Orthorhombic Pb2LaNbO6 from first principles

Pb2LaNbO6 was modelled from Pb2BiNbO6 (Pmm2; itself made from PbTiO3 by substitution) by replacing Bi by La.

Method
Structure relaxed by rVV10 in our DFT code. Also run on that structure: the hybrid HSE06@PBE (GPAW) and TPSS (VASP).

Computing times, on virtual CPUs of a shared Intel Xeon (Granite Rapids) server
Method | k-points | One run
rVV10 (our DFT code) | 7×4×5 | 1.9 min on 1 CPU
TPSS (VASP) | 7×4×5 | not given
HSE06@PBE (GPAW) | 4×2×3 | not given
One run is the wall time to compute the 10-atom cell from scratch, at fixed geometry with those k-points, plus any analysis of its bands, orbitals and charges, which differs between methods.

A machine-learned potential finds that this structure, once disturbed, distorts and gains at least 17 meV per atom. The HSE06@PBE k-mesh misses a band edge, which was reached by a step of 0.33 eV along the rVV10 bands. Spin-orbit coupling is left out of the properties listed below, though the crystal holds Pb. The geometry comes from the rVV10 functional, which tends to make lattice constants too large, by up to about 3%.

Structure
{"space_group": "Pmm2 (No. 25)", "abc_angstrom": [4.039, 8.049, 5.464], "angles": [90, 90, 90], "sites": [["O", "2h", 0.5, 0.2759, 0.5525], ["O", "1a", 0, 0, 0.5627], ["O", "1c", 0.5, 0, 0.9535], ["O", "1b", 0, 0.5, 0.4847], ["O", "1d", 0.5, 0.5, 0.0813], ["Nb", "1d", 0.5, 0.5, 0.412], ["Pb", "2g", 0, 0.2298, 0.8268], ["La", "1c", 0.5, 0, 0.3668]]}

Properties
Property | Method and value
Band gap (eV) | rVV10 gives 1.71, HSE06@PBE gives 2.92, TPSS gives 1.97
Formation energy (eV/atom) | rVV10 gives −2.364
Volume per atom (Å³) | rVV10 gives 17.76
Harmonic-mean electron mass (m_e) | rVV10 gives 0.399

In rVV10 the gap is indirect; the valence edge is mainly O p.